Crystal record: Sn3Ge2S5Se5 (Cm)

The starting structure is that of SnSSe (P3m1), with 2/5 of the Sn replaced by Ge in one ordered arrangement.

r2SCAN+D3(BJ): meta-GGA DFT (our DFT code), gave the structure
HSE06+D3(BJ): hybrid DFT (our DFT code), at the r2SCAN+D3(BJ) geometry
rVV10: plane-wave DFT (our DFT code), relaxed for itself

Computing times, on virtual CPUs of a shared AMD EPYC server
Method | k-points | One run
r2SCAN+D3(BJ) (our DFT code) | 6×3×6 | 1.8 min on 2 CPUs
r2SCAN+D3(BJ) (VASP) | 6×3×6 | not given
rVV10 (our DFT code) | 6×3×6 | 2.4 min on 1 CPU
r2SCAN+D3(BJ)-ATM (our DFT code) | 6×3×6 | 1.9 min on 6 CPUs
HSE06+D3(BJ) (our DFT code) | 4×2×4 | 87 s on 2 CPUs
HISS (our DFT code) | 4×2×4 | 88 s on 2 CPUs
One run is the wall time to compute the 15-atom cell from scratch, at fixed geometry with those k-points, plus any analysis of its bands, orbitals and charges, which differs between methods.

The formation energy's elemental references include the S8 molecule.

data_Sn3Ge2S5Se5
_symmetry_space_group_name_H-M 'Cm'
_symmetry_Int_Tables_number 8
_cell_length_a 22.404
_cell_length_b 3.654
_cell_length_c 8.803
_cell_angle_alpha 90
_cell_angle_beta 103.5
_cell_angle_gamma 90
loop_
_atom_site_label
_atom_site_fract_x
_atom_site_fract_y
_atom_site_fract_z
S1 0.488 0 0.7993
S2 0.0804 0 0.6062
S3 0.6816 0 0.3913
S4 0.2822 0 0.1786
S5 0.8904 0 0.9771
Ge1 0.0649 0 0.8716
Ge2 0.4669 0 0.0551
Se1 0.853 0 0.5452
Se2 0.4532 0 0.3331
Se3 0.0476 0 0.1415
Se4 0.6457 0 0.9603
Se5 0.252 0 0.7576
Sn1 0.6639 0 0.6728
Sn2 0.265 0 0.4619
Sn3 0.8653 0 0.2484

Band gap (eV): r2SCAN+D3(BJ) gives 0.56, HSE06+D3(BJ) gives 0.98, rVV10 gives 0.10
Formation energy (eV/atom): r2SCAN+D3(BJ) gives −0.388, rVV10 gives −0.285
Volume per atom (Å³): r2SCAN+D3(BJ) gives 23.36, rVV10 gives 24.07
Bulk modulus (GPa): rVV10 gives 36

In r2SCAN+D3(BJ) the gap is indirect; the valence edge is mainly Se p; the conduction edge is mainly Se p, Ge s and S p.

At 0 K, rVV10 finds no imaginary vibration at the zone centre.